Relaxed structures: MgMn2F6

Films of MgMn2F6 with (0001) faces were cut to different thicknesses. Each has the bulk's composition, and bare surfaces. Indices refer to the conventional cell of the ordered crystal (R-3). The in-plane lattice was held at the bulk's, and all atoms relaxed.

MgMn2F6 (R-3), spin-polarized, relaxed in PBEsol:
{"group": "R-3", "cell": {"a": 5.59, "c": 15.21}, "sites": [["F", "18f", 0.0372, 0.6052, 0.5812], ["Mg", "3a", 0, 0, 0], ["Mn", "6c", 0, 0, 0.1938]]}

MgMn2F6 (R-3), spin-polarized, relaxed in r2SCAN+rVV10:
{"group": "R-3", "cell": {"a": 5.483, "c": 14.777}, "sites": [["F", "18f", 0.0294, 0.2894, 0.914], ["Mg", "3a", 0, 0, 0], ["Mn", "6c", 0, 0, 0.1984]]}

The (0001) surface of MgMn2F6 (R-3), 5.1 Å film, spin-polarized, relaxed in r2SCAN:
9
Lattice="5.5648 0 0 -2.7824 4.8192 0 0 0 17.2472" pbc="T T F"
F 1.898 0.075 7.671
F 4.55 1.606 7.671
F 1.898 3.138 7.671
Mn 0 0 8.624
Mg 2.782 1.606 8.624
Mn 0 3.213 8.624
F 3.666 0.075 9.577
F 1.014 1.606 9.577
F 3.666 3.138 9.577

The (0001) surface of MgMn2F6 (R-3), 5.1 Å film, spin-polarized, relaxed in PBEsol:
9
Lattice="5.5901 0 0 -2.7951 4.8412 0 0 0 17.2472" pbc="T T F"
F 1.902 0.066 7.677
F 4.582 1.614 7.677
F 1.902 3.161 7.677
Mn 0 0 8.624
Mg 2.795 1.614 8.624
Mn 0 3.227 8.624
F 3.688 0.066 9.57
F 1.008 1.614 9.57
F 3.688 3.161 9.57

The (0001) surface of MgMn2F6 (R-3), 5.1 Å film, spin-polarized, relaxed in r2SCAN+rVV10:
9
Lattice="5.4816 0 0 -2.7408 4.7472 0 0 0 17.2472" pbc="T T F"
F 1.872 0.078 7.649
F 4.478 1.582 7.649
F 1.872 3.087 7.649
Mn 0 0 8.624
Mg 2.741 1.582 8.624
Mn 0 3.165 8.624
F 3.609 0.078 9.598
F 1.004 1.582 9.598
F 3.609 3.087 9.598

The (0001) surface of MgMn2F6 (R-3), 5.1 Å film, spin-polarized, relaxed in HSE06:
9
Lattice="5.6519 0 0 -2.826 4.8947 0 0 0 17.2472" pbc="T T F"
F 1.926 0.073 7.693
F 4.625 1.632 7.693
F 1.926 3.19 7.693
Mn 0 0 8.624
Mg 2.826 1.632 8.624
Mn 0 3.263 8.624
F 3.726 0.073 9.554
F 1.027 1.632 9.554
F 3.726 3.19 9.554

The (0001) surface of MgMn2F6 (R-3), 10.1 Å film, spin-polarized, relaxed in r2SCAN:
18
Lattice="5.5648 0 0 -2.7824 4.8192 0 0 0 22.319" pbc="T T F"
F 1.907 0.061 8.022
F 4.558 1.621 8.022
F 1.882 3.137 8.022
Mn 0 0 8.95
Mg 2.782 1.606 8.954
Mn 0 3.213 9.029
F 3.676 0.092 9.927
F 1.024 1.59 9.927
F 3.647 3.137 9.927
F -0.865 1.682 12.392
F 1.758 3.229 12.392
F -0.893 4.727 12.392
Mn 2.782 1.606 13.29
Mn 0 0 13.369
Mg 0 3.213 13.365
F 0.901 1.682 14.297
F -1.776 3.198 14.297
F 0.875 4.758 14.297

The (0001) surface of MgMn2F6 (R-3), 10.1 Å film, spin-polarized, relaxed in PBEsol:
18
Lattice="5.5901 0 0 -2.7951 4.8412 0 0 0 22.319" pbc="T T F"
F 1.903 0.064 7.82
F 4.583 1.616 7.82
F 1.899 3.162 7.82
Mn 0 0 8.762
Mg 2.795 1.614 8.762
Mn 0 3.227 8.776
F 3.69 0.069 9.713
F 1.01 1.611 9.713
F 3.685 3.161 9.713
F -0.89 1.68 12.606
F 1.785 3.23 12.606
F -0.895 4.772 12.606
Mn 2.795 1.614 13.543
Mn 0 0 13.556
Mg 0 3.227 13.557
F 0.896 1.68 14.499
F -1.788 3.226 14.499
F 0.892 4.777 14.499

The (0001) surface of MgMn2F6 (R-3), 10.1 Å film, spin-polarized, relaxed in r2SCAN+rVV10:
18
Lattice="5.4816 0 0 -2.7408 4.7472 0 0 0 22.319" pbc="T T F"
F 1.903 0.033 8.077
F 4.502 1.632 8.077
F 1.818 3.083 8.077
Mn 0 0 8.964
Mg 2.741 1.582 8.989
Mn 0 3.165 9.212
F 3.639 0.127 10.018
F 1.031 1.533 10.018
F 3.552 3.088 10.018
F -0.812 1.659 12.301
F 1.709 3.215 12.301
F -0.898 4.62 12.301
Mn 2.741 1.582 13.107
Mg 0 3.165 13.33
Mn 0 0 13.355
F 0.923 1.665 14.242
F -1.761 3.116 14.242
F 0.838 4.714 14.242

The (0001) surface of MgMn2F6 (R-3), 15.2 Å film, spin-polarized, relaxed in r2SCAN (doubtful: the cell's symmetry or starting geometry may have kept it from a lower structure):
27
Lattice="5.5648 0 0 -2.7824 4.8192 0 0 0 27.3907" pbc="T T F"
F 1.874 0.067 8.166
F 4.57 1.589 8.166
F 1.904 3.163 8.166
Mn 0 0 8.791
Mg 2.782 1.606 8.787
F 3.619 0.247 10.233
F 1.187 1.562 10.233
F 3.541 3.01 10.233
Mn 0 3.213 10.696
Mn 2.782 1.606 11.834
F -0.876 1.98 12.428
F 1.506 3.07 12.428
F -0.63 4.588 12.428
Mg 0 3.213 13.695
F 0.63 1.838 14.963
F -1.506 3.355 14.963
F 0.876 4.446 14.963
Mn 0 0 15.557
Mn 0 3.213 16.695
F 1.595 0.045 17.157
F 4.728 1.359 17.157
F 2.023 3.415 17.157
Mg 0 0 18.603
Mn 2.782 1.606 18.6
F 3.777 0.017 19.225
F 0.909 1.539 19.225
F 3.661 3.263 19.225

The (0001) surface of MgMn2F6 (R-3), 15.2 Å film, spin-polarized, relaxed in PBEsol (doubtful: the cell's symmetry or starting geometry may have kept it from a lower structure):
27
Lattice="5.5901 0 0 -2.7951 4.8412 0 0 0 27.3907" pbc="T T F"
F 1.861 0.133 7.971
F 4.544 1.545 7.971
F 1.98 3.163 7.971
Mn 0 0 8.485
Mg 2.795 1.614 8.716
F 3.56 0.221 10.129
F 1.206 1.648 10.129
F 3.619 2.973 10.129
Mn 0 3.227 10.713
Mn 2.795 1.614 11.727
F -0.934 2.036 12.407
F 1.499 3.015 12.407
F -0.565 4.632 12.407
Mg 0 3.227 13.695
F 0.565 1.823 14.983
F -1.499 3.44 14.983
F 0.934 4.419 14.983
Mn 0 0 15.663
Mn 0 3.227 16.677
F -0.765 1.393 17.261
F 1.971 3.482 17.261
F -1.206 4.807 17.261
Mg 0 0 18.675
Mn 2.795 1.614 18.905
F 3.841 0.069 19.42
F 0.934 1.48 19.42
F 3.61 3.292 19.42

The (0001) surface of MgMn2F6 (R-3), 15.2 Å film, spin-polarized, relaxed in r2SCAN+rVV10 (doubtful: the cell's symmetry or starting geometry may have kept it from a lower structure):
27
Lattice="5.4816 0 0 -2.7408 4.7472 0 0 0 27.3907" pbc="T T F"
F -0.94 1.634 8.319
F 1.796 3.116 8.319
F -0.855 4.744 8.319
Mg 2.741 1.582 8.912
Mn 0 0 8.958
F 3.611 0.268 10.34
F 1.168 1.486 10.34
F 3.444 2.993 10.34
Mn 0 3.165 10.67
Mn 2.741 1.582 11.972
F -0.803 1.88 12.454
F 1.514 3.112 12.454
F -0.711 4.503 12.454
Mg 0 3.165 13.695
F 0.711 1.827 14.937
F -1.514 3.218 14.937
F 0.803 4.45 14.937
Mn 0 0 15.419
Mn 0 3.165 16.721
F 1.573 0.096 17.051
F 4.612 1.314 17.051
F 2.038 3.337 17.051
Mn 2.741 1.582 18.433
Mg 0 0 18.479
F 0.855 1.585 19.071
F -1.796 3.214 19.071
F 0.94 4.695 19.071

The (0001) surface of MgMn2F6 (R-3), 20.3 Å film, spin-polarized, relaxed in r2SCAN (doubtful: the cell's symmetry or starting geometry may have kept it from a lower structure):
36
Lattice="5.5648 0 0 -2.7824 4.8192 0 0 0 32.4625" pbc="T T F"
F 1.874 0.071 8.189
F 4.567 1.587 8.189
F 1.907 3.161 8.189
Mn 0 0 8.807
Mg 2.782 1.606 8.817
F 3.616 0.245 10.263
F 1.187 1.565 10.263
F 3.545 3.009 10.263
Mn 0 3.213 10.741
Mn 2.782 1.606 11.859
F -0.888 1.994 12.472
F 1.499 3.054 12.472
F -0.612 4.591 12.472
Mg 0 3.213 13.74
F 0.575 1.809 15.025
F -1.503 3.417 15.025
F 0.928 4.412 15.025
Mn 0 0 15.778
Mn 0 3.213 16.684
F -0.575 1.403 17.437
F 1.854 3.62 17.437
F -1.28 4.615 17.437
Mg 0 0 18.723
F 4.065 0.159 19.991
F 0.888 1.219 19.991
F 3.394 3.441 19.991
Mn 2.782 1.606 20.603
Mn 0 0 21.722
F 2.02 0.204 22.2
F 4.378 1.647 22.2
F 1.949 2.968 22.2
Mg 2.782 1.606 23.645
Mn 0 3.213 23.656
F 3.658 0.052 24.274
F 0.998 1.625 24.274
F 3.691 3.142 24.274

The (0001) surface of MgMn2F6 (R-3), 20.3 Å film, spin-polarized, relaxed in PBEsol (doubtful: the cell's symmetry or starting geometry may have kept it from a lower structure):
36
Lattice="5.5901 0 0 -2.7951 4.8412 0 0 0 32.4625" pbc="T T F"
F 1.862 0.139 7.954
F 4.538 1.543 7.954
F 1.985 3.159 7.954
Mn 0 0 8.453
Mg 2.795 1.614 8.712
F 3.552 0.218 10.123
F 1.208 1.655 10.123
F 3.625 2.967 10.123
Mn 0 3.227 10.724
Mn 2.795 1.614 11.72
F -0.945 2.049 12.417
F 1.493 2.998 12.417
F -0.548 4.635 12.417
Mg 0 3.227 13.706
F 0.507 1.799 15.005
F -1.491 3.502 15.005
F 0.984 4.381 15.005
Mn 0 0 15.806
Mn 0 3.227 16.656
F -0.507 1.429 17.457
F 1.811 3.687 17.457
F -1.304 4.566 17.457
Mg 0 0 18.756
F 4.097 0.229 20.045
F 0.945 1.178 20.045
F 3.343 3.433 20.045
Mn 2.795 1.614 20.743
Mn 0 0 21.739
F 1.965 0.26 22.339
F 4.382 1.572 22.339
F 2.038 3.009 22.339
Mg 2.795 1.614 23.751
Mn 0 3.227 24.01
F 3.606 0.069 24.509
F 1.052 1.684 24.509
F 3.728 3.088 24.509

The (0001) surface of MgMn2F6 (R-3), 20.3 Å film, spin-polarized, relaxed in r2SCAN+rVV10 (doubtful: the cell's symmetry or starting geometry may have kept it from a lower structure):
36
Lattice="5.4816 0 0 -2.7408 4.7472 0 0 0 32.4625" pbc="T T F"
F 1.884 0.002 8.379
F 4.538 1.63 8.379
F 1.801 3.115 8.379
Mn 0 0 9.014
Mg 2.741 1.582 8.976
F 3.609 0.265 10.408
F 1.166 1.489 10.408
F 3.447 2.993 10.408
Mn 0 3.165 10.765
Mn 2.741 1.582 12.03
F -0.815 1.896 12.541
F 1.507 3.093 12.541
F -0.691 4.505 12.541
Mg 0 3.165 13.786
F 0.66 1.798 15.056
F -1.514 3.277 15.056
F 0.854 4.42 15.056
Mn 0 0 15.742
Mn 0 3.165 16.72
F -0.66 1.367 17.406
F 1.887 3.492 17.406
F -1.227 4.635 17.406
Mg 0 0 18.677
F 3.975 0.072 19.922
F 0.815 1.269 19.922
F 3.432 3.407 19.922
Mn 2.741 1.582 20.432
Mn 0 0 21.698
F 2.034 0.171 22.054
F 4.316 1.676 22.054
F 1.872 2.9 22.054
Mn 0 3.165 23.448
Mg 2.741 1.582 23.487
F 3.681 0.05 24.083
F 0.944 1.534 24.083
F 3.598 3.163 24.083
